Relaxed structures: Sr3Ca2Sb3

One point defect at a time was put into Sr3Ca2Sb3: Sr-on-Ca antisite; Sb vacancy; O interstitial. The perfect cell has 32 atoms. Its lattice was held, and the atoms relaxed.

Sr3Ca2Sb3 (P63/mcm), relaxed in r2SCAN:
{"group": "P6_3/mcm", "cell": {"a": 9.424, "c": 7.145}, "sites": [["Ca", "4d", "1/3", "2/3", 0], ["Sb", "6g", 0, 0.3918, 0.75], ["Sr", "6g", 0, 0.2568, 0.25]]}

Sr3Ca2Sb3 (P63/mcm), relaxed in PBEsol:
{"group": "P6_3/mcm", "cell": {"a": 9.321, "c": 6.999}, "sites": [["Ca", "4d", "1/3", "2/3", 0], ["Sb", "6g", 0, 0.3929, 0.25], ["Sr", "6g", 0, 0.2557, 0.75]]}

A neutral Sr-on-Ca antisite in Sr3Ca2Sb3 (P63/mcm), 32-atom cell, relaxed in r2SCAN:
{"group": "P312", "cell": {"a": 9.424, "c": 14.29}, "sites": [["Ca", "1d", "1/3", "2/3", 0.5], ["Ca", "1e", "2/3", "1/3", 0], ["Ca", "1f", "2/3", "1/3", 0.5], ["Ca", "2h", "1/3", "2/3", 0.2528], ["Ca", "2i", "2/3", "1/3", 0.2506], ["Sb", "6l", 0.0006, 0.3917, 0.3759], ["Sb", "6l", 0.3933, 0.0034, 0.8721], ["Sr", "1c", "1/3", "2/3", 0], ["Sr", "6l", 0.0002, 0.2562, 0.1272], ["Sr", "6l", 0.2573, 0.0005, 0.6246]]}

A neutral Sr-on-Ca antisite in Sr3Ca2Sb3 (P63/mcm), 32-atom cell, relaxed in PBEsol:
{"group": "P312", "cell": {"a": 9.321, "c": 13.998}, "sites": [["Ca", "1d", "1/3", "2/3", 0.5], ["Ca", "1e", "2/3", "1/3", 0], ["Ca", "1f", "2/3", "1/3", 0.5], ["Ca", "2h", "1/3", "2/3", 0.2526], ["Ca", "2i", "2/3", "1/3", 0.2507], ["Sb", "6l", 0.0005, 0.3929, 0.3759], ["Sb", "6l", 0.3944, 0.0034, 0.872], ["Sr", "1c", "1/3", "2/3", 0], ["Sr", "6l", 0.0003, 0.2552, 0.1268], ["Sr", "6l", 0.2561, 0.0005, 0.6246]]}

A neutral Sb vacancy in Sr3Ca2Sb3 (P63/mcm), 32-atom cell, relaxed in r2SCAN:
{"group": "Amm2", "cell": {"a": 14.29, "b": 16.324, "c": 9.424}, "sites": [["Ca", "8f", 0.1281, 0.1757, 0.4967], ["Ca", "8f", 0.3754, 0.167, 0.4998], ["Sb", "2b", 0.5, 0, 0.6037], ["Sb", "4c", 0.2358, 0, 0.4015], ["Sb", "4d", 0, 0.1951, 0.1933], ["Sb", "4e", 0.5, 0.1969, 0.1991], ["Sb", "8f", 0.2507, 0.1969, 0.8017], ["Sr", "2a", 0, 0, 0.2705], ["Sr", "2b", 0.5, 0, 0.2494], ["Sr", "4c", 0.2615, 0, 0.7494], ["Sr", "4d", 0, 0.1249, 0.8657], ["Sr", "4e", 0.5, 0.1268, 0.8752], ["Sr", "8f", 0.2493, 0.1249, 0.127]]}

A neutral Sb vacancy in Sr3Ca2Sb3 (P63/mcm), 32-atom cell, relaxed in PBEsol:
{"group": "Amm2", "cell": {"a": 13.998, "b": 16.145, "c": 9.321}, "sites": [["Ca", "8f", 0.1278, 0.1752, 0.5029], ["Ca", "8f", 0.3753, 0.1668, 0.5004], ["Sb", "2b", 0.5, 0, 0.396], ["Sb", "4c", 0.2377, 0, 0.5987], ["Sb", "4d", 0, 0.1951, 0.8059], ["Sb", "4e", 0.5, 0.1972, 0.8012], ["Sb", "8f", 0.251, 0.1972, 0.1987], ["Sr", "2a", 0, 0, 0.7289], ["Sr", "2b", 0.5, 0, 0.7496], ["Sr", "4c", 0.2611, 0, 0.2506], ["Sr", "4d", 0, 0.1245, 0.1342], ["Sr", "4e", 0.5, 0.1269, 0.125], ["Sr", "8f", 0.2491, 0.125, 0.8732]]}

A neutral O interstitial in Sr3Ca2Sb3 (P63/mcm), 32-atom cell, relaxed in r2SCAN:
{"group": "P-31m", "cell": {"a": 9.424, "c": 14.29}, "sites": [["Ca", "2c", "1/3", "2/3", 0], ["Ca", "2d", "1/3", "2/3", 0.5], ["Ca", "4h", "1/3", "2/3", 0.2479], ["O", "1a", 0, 0, 0], ["Sb", "6k", 0, 0.3885, 0.6242], ["Sb", "6k", 0, 0.3973, 0.1254], ["Sr", "6k", 0, 0.237, 0.8933], ["Sr", "6k", 0, 0.2615, 0.3741]]}

A neutral O interstitial in Sr3Ca2Sb3 (P63/mcm), 32-atom cell, relaxed in PBEsol:
{"group": "P-31m", "cell": {"a": 9.321, "c": 13.998}, "sites": [["Ca", "2c", "1/3", "2/3", 0], ["Ca", "2d", "1/3", "2/3", 0.5], ["Ca", "4h", "1/3", "2/3", 0.248], ["O", "1a", 0, 0, 0], ["Sb", "6k", 0, 0.39, 0.6246], ["Sb", "6k", 0, 0.3991, 0.1253], ["Sr", "6k", 0, 0.236, 0.8919], ["Sr", "6k", 0, 0.2599, 0.3736]]}
